Relaxed structures: BaTiO3

Biaxial strain was applied to BaTiO3 in the (110) plane. Positive strain is tensile. The atoms and the rest of the lattice relaxed, so that the only stress is the imposed one.

BaTiO3 (Pm-3m), -0.75% biaxial strain in the (110) plane, relaxed in PBEsol (VASP):
{"group": "Cmmm", "cell": {"a": 5.592, "b": 5.66, "c": 3.954}, "sites": [["Ba", "2a", 0, 0, 0], ["O", "2b", 0, 0.5, 0], ["O", "4f", 0.25, 0.25, 0.5], ["Ti", "2c", 0, 0.5, 0.5]]}

BaTiO3 (Pm-3m), +0.75% biaxial strain in the (110) plane, relaxed in PBEsol (VASP):
{"group": "Cmmm", "cell": {"a": 5.611, "b": 5.677, "c": 4.014}, "sites": [["Ba", "2a", 0, 0, 0], ["O", "2b", 0, 0.5, 0], ["O", "4f", 0.25, 0.25, 0.5], ["Ti", "2c", 0, 0.5, 0.5]]}

BaTiO3 (Pm-3m), +1.5% biaxial strain in the (110) plane, relaxed in PBEsol (VASP):
{"group": "Cmmm", "cell": {"a": 5.587, "b": 5.719, "c": 4.044}, "sites": [["Ba", "2a", 0, 0, 0], ["O", "2b", 0, 0.5, 0], ["O", "4f", 0.25, 0.25, 0.5], ["Ti", "2c", 0, 0.5, 0.5]]}

BaTiO3 (Pm-3m), +1.5% biaxial strain in the (110) plane, other dimensions held, relaxed in PBEsol (VASP):
{"group": "Cmmm", "cell": {"a": 5.635, "b": 5.719, "c": 4.044}, "sites": [["Ba", "2a", 0, 0, 0], ["O", "2b", 0, 0.5, 0], ["O", "4f", 0.25, 0.25, 0.5], ["Ti", "2c", 0, 0.5, 0.5]]}
